CrWB8 (Pmmm)

This crystal was built from CrB4 (Pnnm) by replacing 50% of the Cr by W in an ordered pattern.

Method
Our DFT code relaxed the cell in r2SCAN, with our DFT code's soft PAW datasets, plane waves to 500 eV, Gaussian smearing of 0.1 eV. That geometry also served for RPA@r2SCAN (VASP). A copy was also relaxed with the hybrid HSE06 (our DFT code) and PBEsol (our DFT code).

Computing times, on virtual CPUs of a shared AMD EPYC server
Method | k-points | One run
r2SCAN (our DFT code) | 7×6×11 | 35 s on 1 CPU
r2SCAN (VASP) | 7×6×11 | not given
PBEsol (our DFT code) | 7×6×11 | 20 s on 1 CPU
r2SCAN (our DFT code, second run) | 7×6×11 | 22 s on 1 CPU
OFR2 (VASP) | 7×6×11 | not given
HSE06 (our DFT code) | 7×6×10 | 34 s on 4 CPUs
RPA@r2SCAN (VASP) | n/a | not given
PBEsol+DMFT (w2dynamics) | 14×8×8 | not given
One run is the wall time to compute the 10-atom cell from scratch, at fixed geometry with those k-points, plus any analysis of its bands, orbitals and charges, which differs between methods. The RPA's time for a cell covers about twenty starts of its program, on the primitive cell and several k-meshes, which count as one run. DMFT's k-points and times are for primitive cells, which can have fewer atoms, and one run covers its bands and all the iterations of its loop.

The properties listed below are for a state with no moment on Cr. The RPA's numerical error is about 5 meV per atom in a crystal with a clear gap and 15 in one without, or at times three times that, so it doesn't resolve smaller differences. Its formation energies count from magnetic elements whose own energies can be 0.1 to 0.2 eV per atom off. HSE06 tends to make a metal's bands too wide and its moments too large, so a GGA is often nearer to measurement. The density of states is a broadened average over interpolated bands, and can be 20% or more from the value at the Fermi level itself.

Properties
Method | Formation energy (eV/atom) | Volume per atom (Å³) | Density of states within 0.4 eV of E_F (states/eV per atom)
r2SCAN | −0.176 | 7.99 | 0.12
HSE06 | −0.101 | 7.90 | 0.08
PBEsol | −0.237 | 7.91 | 0.13
RPA@r2SCAN | −0.166 | n/a | n/a

It has no band gap in r2SCAN, and the states at the Fermi level are mainly Cr d, B p and W d. It has none in HSE06 either. Dynamical mean-field theory (PBEsol+DMFT in w2dynamics; U = 4.5 eV and J = 0.7 eV on Cr d) describes the paramagnet at 600 K. Such results depend on U and J. The paramagnet is a Fermi liquid. It has a mass enhancement of 1.1 and no large unscreened d moment.

Stability
At 0 K, r2SCAN finds a vibration that is very soft or unstable. Its r2SCAN energy of mixing from CrB4 and WB4 in the Pnnm structure is +21 meV/atom. In RPA@r2SCAN (VASP), at the r2SCAN geometry, this crystal's energy of mixing from CrB4 and WB4 in the Pnnm structure is 14.7 meV/atom. Between two structures, the frozen 4f shell of W can add up to 5 meV per atom for each 1% by which their volumes differ.

Structure
data_CrWB8
_symmetry_space_group_name_H-M 'Pmmm'
_symmetry_Int_Tables_number 47
_cell_length_a 2.918
_cell_length_b 4.875
_cell_length_c 5.62
_cell_angle_alpha 90
_cell_angle_beta 90
_cell_angle_gamma 90
loop_
_atom_site_label
_atom_site_fract_x
_atom_site_fract_y
_atom_site_fract_z
B1 0 0.2014 0.348
B2 0.5 0.3129 0.1623
W1 0 0 0
Cr1 0.5 0.5 0.5